Monoclinic V2Ti3Si4 from first principles

V2Ti3Si4 was modelled from Zr2Ti3Si4 (P21/c) by replacing Zr by V.

Method
Structure relaxed by r2SCAN in the program VASP. Relaxed separately: PBEsol (VASP) and the machine-learned potential PET-OMAD-S.

Computing times, on virtual CPUs of a shared Intel Xeon server
Method | k-points | One run
r2SCAN (VASP) | 5×5×5 | not given
r2SCAN (GPAW) | 5×5×5 | 9.7 min on 8 CPUs
PBEsol (VASP) | 5×5×5 | not given
MS-PBEl (VASP) | 5×5×5 | not given
PET-OMAD-S | n/a | under 1 s on 1 CPU
One run is the wall time to compute the 18-atom cell from scratch, at fixed geometry with those k-points, plus any analysis of its bands, orbitals and charges, which differs between methods.

The density of states is a broadened average over interpolated bands, and can be 20% or more from the value at the Fermi level itself.

Properties
Method | Formation energy (eV/atom) | Volume per atom (Å³) | Bulk modulus (GPa) | Density of states within 0.4 eV of E_F (states/eV per atom)
r2SCAN | −0.595 | 14.36 | n/a | 0.47
PBEsol | −0.646 | 14.10 | n/a | 0.52
PET-OMAD-S | −0.634 | 14.10 | 154 | n/a

It has no band gap in r2SCAN, and the states at the Fermi level are mainly V d and Ti d.

Stability
At 0 K, PET-OMAD-S finds no imaginary vibration at the zone centre.

Structure
The crystal is monoclinic (P21/c). Its primitive cell in POSCAR format:
V2Ti3Si4
1.0
6.5698 0 -0.0022
0 6.5933 0
-2.0908 0 5.9687
Si Ti V
8 6 4
Direct
0.0264 0.6305 0.1332
0.9736 0.3695 0.8668
0.9736 0.1305 0.3668
0.0264 0.8695 0.6332
0.4274 0.0272 0.1566
0.5726 0.9728 0.8434
0.5726 0.5272 0.3434
0.4274 0.4728 0.6566
0 0.5 0.5
0 0 0
0.2503 0.1824 0.7589
0.7497 0.8176 0.2411
0.7497 0.6824 0.7411
0.2503 0.3176 0.2589
0.313 0.6743 0.9459
0.687 0.3257 0.0541
0.687 0.1743 0.5541
0.313 0.8257 0.4459